Relaxed structures: Rb6OBr4

In Rb6OBr4, every Rb atom was replaced by K or Cs. Each began in the structure of Rb6OBr4, and the atoms and the lattice relaxed within its symmetry.

Rb6OBr4 (R-3c), relaxed in r2SCAN (VASP):
{"group": "R-3c", "cell": {"a": 13.079, "c": 16.607}, "sites": [["Br", "6a", 0, 0, 0.25], ["Br", "18e", 0, 0.3719, 0.25], ["O", "6b", 0, 0, 0], ["Rb", "36f", 0.0256, 0.1808, 0.4043]]}

Rb6OBr4 (R-3c), relaxed in PBEsol (VASP):
{"group": "R-3c", "cell": {"a": 12.97, "c": 16.396}, "sites": [["Br", "6a", 0, 0, 0.25], ["Br", "18e", 0, 0.3734, 0.25], ["O", "6b", 0, 0, 0], ["Rb", "36f", 0.0266, 0.1811, 0.404]]}

K6OBr4 (R-3c), relaxed in r2SCAN (VASP):
{"group": "R-3c", "cell": {"a": 12.507, "c": 15.816}, "sites": [["Br", "6a", 0, 0, 0.25], ["Br", "18e", 0, 0.3676, 0.25], ["K", "36f", 0.0239, 0.1783, 0.4047], ["O", "6b", 0, 0, 0]]}

K6OBr4 (R-3c), relaxed in PBEsol (VASP):
{"group": "R-3c", "cell": {"a": 12.443, "c": 15.681}, "sites": [["Br", "6a", 0, 0, 0.25], ["Br", "18e", 0, 0.3683, 0.25], ["K", "36f", 0.0246, 0.1784, 0.4045], ["O", "6b", 0, 0, 0]]}

Cs6OBr4 (R-3c), relaxed in r2SCAN (VASP):
{"group": "R-3c", "cell": {"a": 13.768, "c": 17.539}, "sites": [["Br", "6a", 0, 0, 0.25], ["Br", "18e", 0, 0.3777, 0.25], ["Cs", "36f", 0.0286, 0.1835, 0.4043], ["O", "6b", 0, 0, 0]]}

Cs6OBr4 (R-3c), held on the lattice of Rb6OBr4, relaxed in r2SCAN (VASP):
{"group": "R-3c", "cell": {"a": 13.079, "c": 16.607}, "sites": [["Br", "6a", 0, 0, 0.25], ["Br", "18e", 0, 0.3778, 0.25], ["Cs", "36f", 0.0309, 0.1907, 0.4017], ["O", "6b", 0, 0, 0]]}

Cs6OBr4 (R-3c), held on the lattice of Rb6OBr4, relaxed in PBEsol (VASP):
{"group": "R-3c", "cell": {"a": 12.97, "c": 16.396}, "sites": [["Br", "6a", 0, 0, 0.25], ["Br", "18e", 0, 0.3791, 0.25], ["Cs", "36f", 0.0312, 0.1905, 0.4016], ["O", "6b", 0, 0, 0]]}
